Computed properties of YGaO3 (P4mm)

This crystal was built from BiGaO3 (P4mm) by replacing Bi by Y.

How was it computed?
Structure relaxed by HSE06+D3 in the program VASP. Also run on that structure: RPA@r2SCAN (VASP). Relaxed separately: r2SCAN+D3(BJ) (VASP).

Computing times, on virtual CPUs of a shared Intel Xeon server
Method | k-points | One run
HSE06+D3 (VASP) | 5×5×4 | not given
r2SCAN+D3(BJ) (VASP) | 7×7×5 | not given
MS2 (GPAW) | 7×7×5 | 84 s on 2 CPUs
TASK (VASP) | 7×7×5 | not given
DD-RSH-CAM (VASP) | 4×4×3 | not given
RPA@r2SCAN (VASP) | n/a | not given
HSE06+BSE (VASP) | 7×7×6 | not given
One run is the wall time to compute the 5-atom cell from scratch, at fixed geometry with those k-points, plus any analysis of its bands, orbitals and charges, which differs between methods. One run of DD-RSH-CAM (VASP) leaves out the run for its permittivity. Semilocal runs correct the energies, forces and stresses of HSE06+D3 (VASP) for a coarse k-mesh, and a single run's time leaves them out. The time of a method with +BSE in its name includes its semilocal bands and screening, but not the run whose gap it borrows. The RPA's time for a cell covers about twenty starts of its program, on the primitive cell and several k-meshes, which count as one run.

A machine-learned potential finds that this structure, once disturbed, distorts and gains at least 16 meV per atom. The RPA's numerical error is about 5 meV per atom in a crystal with a clear gap and 15 in one without, or at times three times that, so it doesn't resolve smaller differences. HSE06+D3 (VASP): In tests on layered crystals, this functional mostly had a layer's own lattice within 1%, but put the layers 2 to 3% too far apart. The HSE06+D3 k-mesh is coarse, which can put its gap about 0.05 eV off.

Where are the atoms?
data_YGaO3
_symmetry_space_group_name_H-M 'P4mm'
_symmetry_Int_Tables_number 99
_cell_length_a 3.6
_cell_length_b 3.6
_cell_length_c 4.735
_cell_angle_alpha 90
_cell_angle_beta 90
_cell_angle_gamma 90
loop_
_atom_site_label
_atom_site_fract_x
_atom_site_fract_y
_atom_site_fract_z
O1 0.5 0.5 0.832
O2 0 0.5 0.3026
Ga1 0.5 0.5 0.444
Y1 0 0 0.0203

What is known of its stability?
At 0 K, rev-vdW-DF2 in the program VASP finds no imaginary vibration at the zone centre.

What does the calculation predict?
Method | Band gap (eV) | Formation energy (eV/atom) | Volume per atom (Å³) | Harmonic-mean electron mass (m_e)
HSE06+D3 | 4.69 | n/a | 12.28 | 0.362
r2SCAN+D3(BJ) | 3.72 | −2.926 | 12.27 | 0.358
RPA@r2SCAN | n/a | −2.882 | n/a | n/a

In HSE06+D3 the gap is indirect; the conduction edge is mainly O s, Ga s and Y s. The hybrid DD-RSH-CAM in the program VASP disagrees on the band gap, giving 5.90 eV. Excitons were added by the Bethe-Salpeter equation (HSE06+BSE, in VASP), on r2SCAN bands moved rigidly to the gap of HSE06+D3. The equation's k-mesh and limited bands can put its refractive index 5% off, or 10% near the absorption edge. HSE06's gap is often 1 to 3 eV too narrow in a wide-gap crystal, and about 1 eV in a thin film, which puts the excitons too low by as much, and an index up to 15% too high. In HSE06+BSE, the mean refractive index at 589 nm is 2.07.

What has been measured?
A sample of this composition has been made, with a cell that fits P63cm (Geller et al., 1975).